Relaxed structures: ZrTiSi2

In ZrTiSi2, every Ti atom was replaced by Hf or Ta. Each began in the structure of ZrTiSi2, and the atoms and the lattice relaxed within its symmetry.

ZrHfSi2 (Pmmm), held on the lattice of ZrTiSi2, relaxed in PBE (Quantum ESPRESSO):
{"group": "Pmmm", "cell": {"a": 3.778, "b": 3.874, "c": 4.492}, "sites": [["Hf", "1d", 0.5, 0, 0.5], ["Si", "1f", 0.5, 0.5, 0], ["Si", "1g", 0, 0.5, 0.5], ["Zr", "1a", 0, 0, 0]]}
